Relaxed structures: MnFeNi2

Superlattices of MnFeNi2 and MnPdNi2 were built with (001) interfaces. Each has n planes of Fe and then n of Pd, and n was varied. Each stands free: its atoms and lattice relaxed, so the two kinds of layer share one in-plane lattice. The two pure crystals are given unstrained, in the same structure.

Mn2FePdNi4 (P-4m2), 2 + 2 superlattice, spin-polarized, relaxed in PBEsol (VASP):
{"group": "P-4m2", "cell": {"a": 3.575, "c": 14.558}, "sites": [["Fe", "2g", 0, 0.5, 0.8775], ["Mn", "1b", 0.5, 0.5, 0], ["Mn", "1c", 0.5, 0.5, 0.5], ["Mn", "2e", 0, 0, 0.2476], ["Ni", "1a", 0, 0, 0], ["Ni", "1d", 0, 0, 0.5], ["Ni", "2f", 0.5, 0.5, 0.2413], ["Ni", "2g", 0, 0.5, 0.1213], ["Ni", "2g", 0, 0.5, 0.6294], ["Pd", "2g", 0, 0.5, 0.3719]]}
